Relaxed structures: Sc3InN4

In Sc3InN4 at 20 GPa, every Sc atom was replaced by Al or Ga. Each began in the structure of Sc3InN4, and the atoms and the lattice relaxed at 20 GPa within its symmetry.

Al3InN4 (R-3m), at 20 GPa, relaxed in PBEsol (Quantum ESPRESSO):
{"group": "R-3m", "cell": {"a": 2.895, "c": 28.74}, "sites": [["Al", "3b", 0, 0, 0.5], ["Al", "6c", 0, 0, 0.2454], ["In", "3a", 0, 0, 0], ["N", "6c", 0, 0, 0.1274], ["N", "6c", 0, 0, 0.3837]]}

Ga3InN4 (R-3m), at 20 GPa, relaxed in PBEsol (Quantum ESPRESSO):
{"group": "R-3m", "cell": {"a": 2.982, "c": 29.38}, "sites": [["Ga", "3b", 0, 0, 0.5], ["Ga", "6c", 0, 0, 0.2467], ["In", "3a", 0, 0, 0], ["N", "6c", 0, 0, 0.1267], ["N", "6c", 0, 0, 0.3811]]}
